Relaxed structures: Sc3InN

The amount of Pd in Sc3InN was varied, by putting it in place of one In atom in cells of 35 and 20 atoms. In each cell the atoms and the lattice relaxed.

Sc3InN (Pm-3m), relaxed in AM05 (Quantum ESPRESSO):
{"group": "Pm-3m", "cell": {"a": 4.421}, "sites": [["In", "1a", 0, 0, 0], ["N", "1b", 0.5, 0.5, 0.5], ["Sc", "3c", 0, 0.5, 0.5]]}

Pd substituting for In in Sc3InN (Pm-3m), 14.3% Pd, relaxed in r2SCAN (VASP):
{"group": "R-3", "cell": {"a": 16.661, "c": 7.714}, "sites": [["In", "18f", 0.0479, 0.2389, 0.6644], ["N", "3b", 0, 0, 0.5], ["N", "18f", 0.0476, 0.238, 0.1663], ["Pd", "3a", 0, 0, 0], ["Sc", "9e", 0, 0.5, 0], ["Sc", "18f", 0.023, 0.1168, 0.3278], ["Sc", "18f", 0.0233, 0.6179, 0.3361], ["Sc", "18f", 0.0694, 0.8603, 0.001]]}

Pd substituting for In in Sc3InN (Pm-3m), 14.3% Pd, relaxed in PBEsol (VASP):
{"group": "R-3", "cell": {"a": 16.502, "c": 7.639}, "sites": [["In", "18f", 0.0479, 0.239, 0.6641], ["N", "3b", 0, 0, 0.5], ["N", "18f", 0.0476, 0.2381, 0.1664], ["Pd", "3a", 0, 0, 0], ["Sc", "9e", 0, 0.5, 0], ["Sc", "18f", 0.023, 0.1168, 0.3279], ["Sc", "18f", 0.0233, 0.6179, 0.3362], ["Sc", "18f", 0.0694, 0.8602, 0.001]]}

Pd substituting for In in Sc3InN (Pm-3m), 25% Pd, relaxed in r2SCAN (VASP):
{"group": "Im-3m", "cell": {"a": 8.893}, "sites": [["In", "6b", 0, 0, 0.5], ["N", "8c", 0.25, 0.25, 0.25], ["Pd", "2a", 0, 0, 0], ["Sc", "24h", 0, 0.2451, 0.2451]]}

Pd substituting for In in Sc3InN (Pm-3m), 25% Pd, relaxed in PBEsol (VASP):
{"group": "Im-3m", "cell": {"a": 8.808}, "sites": [["In", "6b", 0, 0, 0.5], ["N", "8c", 0.25, 0.25, 0.25], ["Pd", "2a", 0, 0, 0], ["Sc", "24h", 0, 0.2454, 0.2454]]}

Pd substituting for In in Sc3InN (Pm-3m), 25% Pd, relaxed in AM05 (Quantum ESPRESSO):
{"group": "Im-3m", "cell": {"a": 8.809}, "sites": [["In", "6b", 0, 0, 0.5], ["N", "8c", 0.25, 0.25, 0.25], ["Pd", "2a", 0, 0, 0], ["Sc", "24h", 0, 0.2457, 0.2457]]}
